Relaxed structures: LuVO4

In LuVO4, one V atom in 6 was replaced by Cd or In. All runs used one cell of 36 atoms, in which the atoms and the lattice relaxed.

Cd substituting for V in LuVO4 (I41/amd), 1 in 6, spin-polarized, relaxed in r2SCAN:
{"group": "I-4m2", "cell": {"a": 7.066, "c": 18.889}, "sites": [["Cd", "2d", 0, 0.5, 0.75], ["Lu", "2b", 0, 0, 0.5], ["Lu", "2c", 0, 0.5, 0.25], ["Lu", "4e", 0, 0, 0.1675], ["Lu", "4f", 0, 0.5, 0.5788], ["O", "8i", 0, 0.1841, 0.607], ["O", "8i", 0, 0.1848, 0.2752], ["O", "8i", 0, 0.1869, 0.9435], ["O", "8i", 0, 0.3035, 0.8274], ["O", "8i", 0, 0.3137, 0.4734], ["O", "8i", 0, 0.3143, 0.1425], ["V", "2a", 0, 0, 0], ["V", "4e", 0, 0, 0.3347], ["V", "4f", 0, 0.5, 0.0847]]}

Cd substituting for V in LuVO4 (I41/amd), 1 in 6, spin-polarized, relaxed in PBEsol (doubtful):
{"group": "I-4m2", "cell": {"a": 7.026, "c": 18.866}, "sites": [["Cd", "2d", 0, 0.5, 0.75], ["Lu", "2b", 0, 0, 0.5], ["Lu", "2c", 0, 0.5, 0.25], ["Lu", "4e", 0, 0, 0.168], ["Lu", "4f", 0, 0.5, 0.5787], ["O", "8i", 0, 0.1849, 0.6068], ["O", "8i", 0, 0.1856, 0.2751], ["O", "8i", 0, 0.1888, 0.944], ["O", "8i", 0, 0.3055, 0.8273], ["O", "8i", 0, 0.3126, 0.4732], ["O", "8i", 0, 0.3132, 0.1428], ["V", "2a", 0, 0, 0], ["V", "4e", 0, 0, 0.3347], ["V", "4f", 0, 0.5, 0.0849]]}

Cd substituting for V in LuVO4 (I41/amd), 1 in 6, spin-polarized, relaxed in HSE06:
{"group": "I-4m2", "cell": {"a": 7.107, "c": 18.863}, "sites": [["Cd", "2d", 0, 0.5, 0.75], ["Lu", "2b", 0, 0, 0.5], ["Lu", "2c", 0, 0.5, 0.25], ["Lu", "4e", 0, 0, 0.1675], ["Lu", "4f", 0, 0.5, 0.5774], ["O", "8i", 0, 0.182, 0.6072], ["O", "8i", 0, 0.1828, 0.2759], ["O", "8i", 0, 0.1846, 0.9436], ["O", "8i", 0, 0.3046, 0.8286], ["O", "8i", 0, 0.3156, 0.4725], ["O", "8i", 0, 0.3165, 0.1425], ["V", "2a", 0, 0, 0], ["V", "4e", 0, 0, 0.335], ["V", "4f", 0, 0.5, 0.0853]]}

In substituting for V in LuVO4 (I41/amd), 1 in 6, spin-polarized, relaxed in r2SCAN:
{"group": "I-4m2", "cell": {"a": 7.034, "c": 19.115}, "sites": [["In", "2a", 0, 0, 0], ["Lu", "2b", 0, 0, 0.5], ["Lu", "2d", 0, 0.5, 0.75], ["Lu", "4e", 0, 0, 0.1703], ["Lu", "4f", 0, 0.5, 0.088], ["O", "8i", 0, 0.1852, 0.3916], ["O", "8i", 0, 0.1878, 0.7234], ["O", "8i", 0, 0.1971, 0.0744], ["O", "8i", 0, 0.3117, 0.1949], ["O", "8i", 0, 0.3139, 0.525], ["O", "8i", 0, 0.3141, 0.8591], ["V", "2c", 0, 0.5, 0.25], ["V", "4e", 0, 0, 0.3339], ["V", "4f", 0, 0.5, 0.583]]}
